Orthorhombic Ti3VNiZn from first principles

Ti3VNiZn was built from Ti4NiZn (P4/mmm) by replacing 25% of the Ti by V in an ordered pattern.

Method
Structure relaxed by r2SCAN in a DFT program. Relaxed separately: the hybrid HSE06 and PBEsol.

Computing times, on virtual CPUs of a shared AMD EPYC server
Method | k-points | One run
r2SCAN | 8×8×8 | 5.2 min on 1 CPU
PBEsol | 8×8×8 | 3 min on 1 CPU
r2SCAN+rVV10 | 8×8×8 | 78 s on 2 CPUs
HSE06 | 8×8×8 | 2.5 min on 16 CPUs
HSEsol | 8×8×8 | 4.6 min on 16 CPUs
One run is the wall time to compute the 12-atom cell from scratch, at fixed geometry with those k-points, plus any analysis of its bands, orbitals and charges, which differs between methods.

The properties listed below are for a state with no moment on Ni. HSE06 tends to make a metal's bands too wide and its moments too large, so a GGA is often nearer to measurement. The density of states is a broadened average over interpolated bands, and can be 20% or more from the value at the Fermi level itself.

Structure
data_Ti3VNiZn
_symmetry_space_group_name_H-M 'Imm2'
_symmetry_Int_Tables_number 44
_cell_length_a 4.198
_cell_length_b 4.201
_cell_length_c 19.938
_cell_angle_alpha 90
_cell_angle_beta 90
_cell_angle_gamma 90
loop_
_atom_site_label
_atom_site_fract_x
_atom_site_fract_y
_atom_site_fract_z
V1 0 0 0.1632
Ti1 0 0 0.667
Ti2 0 0 0.3357
Ti3 0 0 0.8371
Ti4 0 0.5 0.0776
Ti5 0.5 0 0.0762
V2 0 0.5 0.4221
Ti6 0.5 0 0.4266
Ni1 0 0 0.9974
Ni2 0 0 0.5002
Zn1 0 0.5 0.2485
Zn2 0.5 0 0.2484

Properties
Property | r2SCAN | HSE06 | PBEsol
Formation energy (eV/atom) | −0.155 | −0.130 | −0.154
Volume per atom (Å³) | 14.65 | 14.72 | 14.33
Bulk modulus (GPa) | n/a | n/a | 147
Density of states within 0.4 eV of E_F (states/eV per atom) | 0.92 | 0.59 | 1.00
Shear modulus (GPa) | n/a | n/a | 48
Debye temperature from elasticity (K) | n/a | n/a | 387

It has no band gap in r2SCAN, and the states at the Fermi level are mainly Ti d and V d. It has none in HSE06 or HSEsol either. The machine-learned potential SevenNet-l3i5 has no result, as it relaxes the crystal to another structure.

Stability
At 0 K, r2SCAN finds no imaginary vibration at the zone centre.